Relaxed structures: InGa7P2As6

In InGa7P2As6, one As atom in 12 (site 3 of 3) was replaced by Ge, Sb or Bi. All runs used one cell of 32 atoms, in which the atoms and the lattice relaxed.

Ge substituting for As (site 3 of 3) in InGa7P2As6 (Cmm2), 1 in 12, relaxed in r2SCAN:
32
Lattice="-8.0029 0 -0.0001 0 -7.9756 0 -4.0014 3.9878 11.4205" pbc="T T T"
Ga -8 -3.988 0.073
Ga -4.002 -3.988 0.07
Ga -7.974 0 0.069
Ga -4.031 0 0.078
P -8.016 -5.965 1.408
P -3.988 -5.989 1.409
P -8.016 -2.011 1.408
P -3.988 -1.987 1.409
Ga -6.002 -5.971 2.713
Ga -2 -5.965 2.744
Ga -6.002 -2.004 2.713
Ga -2 -2.01 2.744
As -6.088 0 4.116
As -1.913 0 4.149
As -5.918 -3.988 4.151
As -2.088 -3.988 4.187
In -7.992 -3.988 5.703
Ga -4.015 -3.988 5.691
Ga -7.987 0 5.653
In -4.014 0 5.662
As -4.009 -2.071 7.221
As -7.999 -1.884 7.22
As -7.999 1.884 7.22
As -4.009 2.071 7.221
Ga -10.001 -2.027 8.627
Ga -10.001 2.027 8.627
Ga -6.004 -2 8.654
Ga -6.004 2 8.654
Ge -9.99 -3.988 10.077
As -6.019 -3.988 10.085
As -10.015 0 10.057
As -5.988 0 10.071

Ge substituting for As (site 3 of 3) in InGa7P2As6 (Cmm2), 1 in 12, relaxed in PBEsol:
32
Lattice="-7.9889 0 -0.0005 0 -7.9628 0 -3.9938 3.9814 11.3849" pbc="T T T"
Ga -7.984 -3.981 0.074
Ga -3.997 -3.981 0.071
Ga -7.959 0 0.07
Ga -4.024 0 0.08
P -8.003 -5.956 1.402
P -3.98 -5.978 1.404
P -8.003 -2.007 1.402
P -3.98 -1.984 1.404
Ga -5.992 -5.96 2.699
Ga -1.996 -5.954 2.734
Ga -5.992 -2.003 2.699
Ga -1.996 -2.009 2.734
As -5.908 -3.981 4.137
As -6.076 0 4.098
As -1.911 0 4.134
As -2.082 -3.981 4.177
Ga -7.971 0 5.632
In -4.009 0 5.642
In -7.977 -3.981 5.688
Ga -4.009 -3.981 5.675
As -4.001 -2.065 7.199
As -7.985 -1.879 7.198
As -7.985 1.879 7.198
As -4.001 2.065 7.199
Ga -9.983 -2.024 8.605
Ga -5.993 -1.997 8.627
Ga -9.983 2.024 8.605
Ga -5.993 1.997 8.627
Ge -9.972 -3.981 10.046
As -9.997 0 10.023
As -5.977 0 10.041
As -6.008 -3.981 10.058

Sb substituting for As (site 3 of 3) in InGa7P2As6 (Cmm2), 1 in 12, relaxed in r2SCAN:
32
Lattice="-8.0602 0 -0.0013 0 -8.0624 0 -4.0283 4.0312 11.3784" pbc="T T T"
Ga -8.07 -4.031 0.07
Ga -4.022 -4.031 0.068
Ga -0.081 0 0.147
Ga -3.944 0 0.154
P -8.082 -6.014 1.421
P -4.007 -6.039 1.423
P -8.082 -2.049 1.421
P -4.007 -2.024 1.423
Ga -6.045 -6.034 2.71
Ga -6.045 -2.029 2.71
Ga -2.014 -6.02 2.763
Ga -2.014 -2.042 2.763
As -5.958 -4.031 4.138
As -6.135 0 4.081
As -1.925 0 4.136
As -2.102 -4.031 4.189
Ga -8.031 0 5.62
In -4.057 0 5.62
In -8.048 -4.031 5.684
Ga -4.041 -4.031 5.676
As -4.054 -2.082 7.168
As -8.035 -1.899 7.166
As -8.035 1.899 7.166
As -4.054 2.082 7.168
Ga -10.075 -1.922 8.524
Ga -10.075 1.922 8.524
Ga -6.045 -2.008 8.615
Ga -6.045 2.008 8.615
Sb -10.057 -4.031 10.019
As -6.055 -4.031 10.035
As -10.088 0 10.028
As -6.031 0 10.03

Sb substituting for As (site 3 of 3) in InGa7P2As6 (Cmm2), 1 in 12, relaxed in PBEsol:
32
Lattice="-8.0459 0 -0.0013 0 -8.0482 0 -4.0212 4.0241 11.3463" pbc="T T T"
Ga -8.056 -4.024 0.073
Ga -4.015 -4.024 0.07
Ga -3.937 0 0.157
Ga -0.08 0 0.15
P -8.068 -6.004 1.417
P -4 -6.027 1.42
P -8.068 -2.045 1.417
P -4 -2.021 1.42
Ga -6.035 -6.022 2.699
Ga -6.035 -2.026 2.699
Ga -2.01 -6.009 2.753
Ga -2.01 -2.039 2.753
As -5.948 -4.024 4.126
As -6.123 0 4.065
As -1.922 0 4.123
As -2.097 -4.024 4.178
Ga -8.016 0 5.601
In -4.051 0 5.603
In -8.033 -4.024 5.669
Ga -4.034 -4.024 5.66
As -4.048 -2.077 7.147
As -8.02 -1.896 7.146
As -8.02 1.896 7.146
As -4.048 2.077 7.147
Ga -10.058 -1.918 8.499
Ga -10.058 1.918 8.499
Ga -6.034 -2.005 8.592
Ga -6.034 2.005 8.592
Sb -10.039 -4.024 9.992
As -6.044 -4.024 10.008
As -10.07 0 10.003
As -6.021 0 10.004

Bi substituting for As (site 3 of 3) in InGa7P2As6 (Cmm2), 1 in 12, relaxed in r2SCAN:
32
Lattice="-8.077 0 -0.0017 0 -8.0799 0 -4.0361 4.0399 11.3991" pbc="T T T"
Ga -8.091 -4.04 0.07
Ga -4.026 -4.04 0.067
Ga -3.919 0 0.186
Ga -0.112 0 0.177
P -8.107 -6.019 1.433
P -4.007 -6.044 1.436
P -8.107 -2.061 1.433
P -4.007 -2.036 1.436
Ga -6.058 -6.042 2.711
Ga -6.058 -2.038 2.711
Ga -2.018 -6.023 2.784
Ga -2.018 -2.057 2.784
As -5.971 -4.04 4.147
As -6.147 0 4.067
As -1.928 0 4.145
As -2.105 -4.04 4.217
Ga -8.036 0 5.614
In -4.076 0 5.614
In -8.061 -4.04 5.702
Ga -4.053 -4.04 5.691
As -4.072 -2.078 7.171
As -8.043 -1.894 7.168
As -8.043 1.894 7.168
As -4.072 2.078 7.171
Ga -10.097 -1.889 8.505
Ga -10.097 1.889 8.505
Ga -6.058 -2.01 8.633
Ga -6.058 2.01 8.633
Bi -10.075 -4.04 10.033
As -10.109 0 10.047
As -6.043 0 10.048
As -6.067 -4.04 10.054

Bi substituting for As (site 3 of 3) in InGa7P2As6 (Cmm2), 1 in 12, relaxed in PBEsol:
32
Lattice="-8.0626 0 -0.0017 0 -8.0659 0 -4.0289 4.0329 11.3651" pbc="T T T"
Ga -8.077 -4.033 0.073
Ga -4.019 -4.033 0.07
Ga -3.91 0 0.191
Ga -0.111 0 0.181
P -8.092 -6.008 1.429
P -4 -6.031 1.432
P -8.092 -2.057 1.429
P -4 -2.034 1.432
Ga -6.047 -6.029 2.698
Ga -6.047 -2.037 2.698
Ga -2.014 -6.012 2.774
Ga -2.014 -2.054 2.774
As -6.136 0 4.048
As -5.961 -4.033 4.134
As -1.926 0 4.13
As -2.1 -4.033 4.208
Ga -8.02 0 5.593
In -4.071 0 5.594
In -8.045 -4.033 5.686
Ga -4.047 -4.033 5.675
As -4.067 -2.073 7.149
As -8.027 -1.89 7.146
As -8.027 1.89 7.146
As -4.067 2.073 7.149
Ga -10.079 -1.883 8.478
Ga -10.079 1.883 8.478
Ga -6.047 -2.006 8.609
Ga -6.047 2.006 8.609
Bi -10.056 -4.033 10.003
As -6.055 -4.033 10.026
As -10.091 0 10.021
As -6.033 0 10.02
